Relaxed structures: Ba2TiSnO6

In Ba2TiSnO6, every Ba atom was replaced by Ca or Sr. Each began in the structure of Ba2TiSnO6, and the atoms and the lattice relaxed within its symmetry.

Ba2TiSnO6 (Fm-3m), relaxed in LAK (VASP):
{"group": "Fm-3m", "cell": {"a": 8.197}, "sites": [["Ba", "8c", 0.25, 0.25, 0.25], ["O", "24e", 0, 0, 0.2552], ["Sn", "4a", 0, 0, 0], ["Ti", "4b", 0, 0, 0.5]]}

Ca2TiSnO6 (Fm-3m), unstable to distortion according to a learned potential, relaxed in LAK (VASP):
{"group": "Fm-3m", "cell": {"a": 7.92}, "sites": [["Ca", "8c", 0.25, 0.25, 0.25], ["O", "24e", 0, 0, 0.2453], ["Sn", "4b", 0, 0, 0.5], ["Ti", "4a", 0, 0, 0]]}

Ca2TiSnO6 (Fm-3m), unstable to distortion according to a learned potential, relaxed in vdW-DF-C09 (SIESTA):
{"group": "Fm-3m", "cell": {"a": 7.906}, "sites": [["Ca", "8c", 0.25, 0.25, 0.25], ["O", "24e", 0, 0, 0.2569], ["Sn", "4a", 0, 0, 0], ["Ti", "4b", 0, 0, 0.5]]}

Sr2TiSnO6 (Fm-3m), unstable to distortion according to a learned potential, relaxed in LAK (VASP):
{"group": "Fm-3m", "cell": {"a": 8.028}, "sites": [["O", "24e", 0, 0, 0.2451], ["Sn", "4b", 0, 0, 0.5], ["Sr", "8c", 0.25, 0.25, 0.25], ["Ti", "4a", 0, 0, 0]]}

Sr2TiSnO6 (Fm-3m), unstable to distortion according to a learned potential, relaxed in vdW-DF-C09 (SIESTA):
{"group": "Fm-3m", "cell": {"a": 7.997}, "sites": [["O", "24e", 0, 0, 0.2429], ["Sn", "4b", 0, 0, 0.5], ["Sr", "8c", 0.25, 0.25, 0.25], ["Ti", "4a", 0, 0, 0]]}

Sr2TiSnO6 (Fm-3m), held on the lattice of Ba2TiSnO6, relaxed in PBEsol (VASP):
{"group": "Fm-3m", "cell": {"a": 8.094}, "sites": [["O", "24e", 0, 0, 0.2561], ["Sn", "4a", 0, 0, 0], ["Sr", "8c", 0.25, 0.25, 0.25], ["Ti", "4b", 0, 0, 0.5]]}

Sr2TiSnO6 (Fm-3m), held on the lattice of Ba2TiSnO6, relaxed in LAK (VASP):
{"group": "Fm-3m", "cell": {"a": 8.197}, "sites": [["O", "24e", 0, 0, 0.2549], ["Sn", "4a", 0, 0, 0], ["Sr", "8c", 0.25, 0.25, 0.25], ["Ti", "4b", 0, 0, 0.5]]}

Sr2TiSnO6 (Fm-3m), held on the lattice of Ba2TiSnO6, relaxed in vdW-DF-C09 (SIESTA):
{"group": "Fm-3m", "cell": {"a": 8.142}, "sites": [["O", "24e", 0, 0, 0.2427], ["Sn", "4b", 0, 0, 0.5], ["Sr", "8c", 0.25, 0.25, 0.25], ["Ti", "4a", 0, 0, 0]]}
